Relaxed structures: CF4

In CF4, every F atom was replaced by Cl, Br or I. Each began in the structure of CF4, and the atoms and the lattice relaxed within its symmetry.

CF4 (C2/c), relaxed in r2SCAN+D3(BJ) (our DFT code):
{"group": "C2/c", "cell": {"a": 8.354, "b": 4.213, "c": 8.261, "beta": 119.6}, "sites": [["C", "4e", 0, 0.187, 0.25], ["F", "8f", 0.1024, 0.3683, 0.2061], ["F", "8f", 0.1079, 0.0054, 0.394]]}

CF4 (C2/c), relaxed in r2SCAN+rVV10+SOC (our DFT code):
{"group": "C2/c", "cell": {"a": 8.204, "b": 4.119, "c": 8.086, "beta": 119.62}, "sites": [["C", "4e", 0, 0.3111, 0.25], ["F", "8f", 0.1041, 0.1257, 0.2051], ["F", "8f", 0.1099, 0.497, 0.3971]]}

CCl4 (C2/c), relaxed in r2SCAN+D3(BJ) (our DFT code):
{"group": "C2/c", "cell": {"a": 10.292, "b": 5.343, "c": 10.382, "beta": 119.05}, "sites": [["C", "4e", 0, 0.0715, 0.75], ["Cl", "8f", 0.0403, 0.2625, 0.9045], ["Cl", "8f", 0.1561, 0.1199, 0.2913]]}

CCl4 (C2/c), relaxed in rVV10 (our DFT code):
{"group": "C2/c", "cell": {"a": 10.208, "b": 5.246, "c": 10.258, "beta": 119.76}, "sites": [["C", "4e", 0, 0.1836, 0.25], ["Cl", "8f", 0.1162, 0.3805, 0.2061], ["Cl", "8f", 0.1163, 0.0128, 0.9089]]}

CCl4 (C2/c), relaxed in r2SCAN+rVV10+SOC (our DFT code):
{"group": "C2/c", "cell": {"a": 10.194, "b": 5.281, "c": 10.271, "beta": 118.97}, "sites": [["C", "4e", 0, 0.0708, 0.75], ["Cl", "8f", 0.0409, 0.2641, 0.9062], ["Cl", "8f", 0.1575, 0.1228, 0.2915]]}

CCl4 (C2/c), relaxed in HSE06+D3 (VASP):
{"group": "C2/c", "cell": {"a": 10.799, "b": 5.57, "c": 10.798, "beta": 119.52}, "sites": [["C", "4e", 0, 0.1814, 0.25], ["Cl", "8f", 0.1072, 0.3638, 0.2082], ["Cl", "8f", 0.1082, 0.0004, 0.8971]]}

CBr4 (C2/c), relaxed in r2SCAN+D3(BJ) (our DFT code):
{"group": "C2/c", "cell": {"a": 10.797, "b": 5.705, "c": 10.941, "beta": 117.86}, "sites": [["Br", "8f", 0.0413, 0.2713, 0.9101], ["Br", "8f", 0.1619, 0.1208, 0.2908], ["C", "4e", 0, 0.0756, 0.75]]}

CBr4 (C2/c), relaxed in rVV10 (our DFT code):
{"group": "C2/c", "cell": {"a": 10.734, "b": 5.592, "c": 10.847, "beta": 118.92}, "sites": [["Br", "8f", 0.0442, 0.2702, 0.9154], ["Br", "8f", 0.1668, 0.1348, 0.2942], ["C", "4e", 0, 0.0682, 0.75]]}

CBr4 (C2/c), relaxed in r2SCAN+rVV10+SOC (our DFT code):
{"group": "C2/c", "cell": {"a": 10.722, "b": 5.634, "c": 10.851, "beta": 118.03}, "sites": [["Br", "8f", 0.0422, 0.271, 0.9118], ["Br", "8f", 0.1633, 0.1262, 0.2914], ["C", "4e", 0, 0.0728, 0.75]]}

CBr4 (C2/c), relaxed in HSE06+D3 (VASP):
{"group": "C2/c", "cell": {"a": 11.215, "b": 5.987, "c": 11.414, "beta": 118.36}, "sites": [["Br", "8f", 0.0399, 0.2594, 0.9025], ["Br", "8f", 0.1551, 0.1124, 0.2892], ["C", "4e", 0, 0.0739, 0.75]]}

CI4 (C2/c), relaxed in r2SCAN+D3(BJ) (our DFT code):
{"group": "C2/c", "cell": {"a": 10.922, "b": 6.951, "c": 10.775, "beta": 109.6}, "sites": [["C", "4e", 0, 0.0934, 0.25], ["I", "8f", 0.0097, 0.2745, 0.4188], ["I", "8f", 0.1761, 0.0788, 0.8054]]}

CI4 (C2/c), relaxed in rVV10 (our DFT code):
{"group": "C2/c", "cell": {"a": 10.926, "b": 6.802, "c": 10.665, "beta": 110.1}, "sites": [["C", "4e", 0, 0.0847, 0.25], ["I", "8f", 0.0136, 0.274, 0.4242], ["I", "8f", 0.1801, 0.092, 0.8079]]}
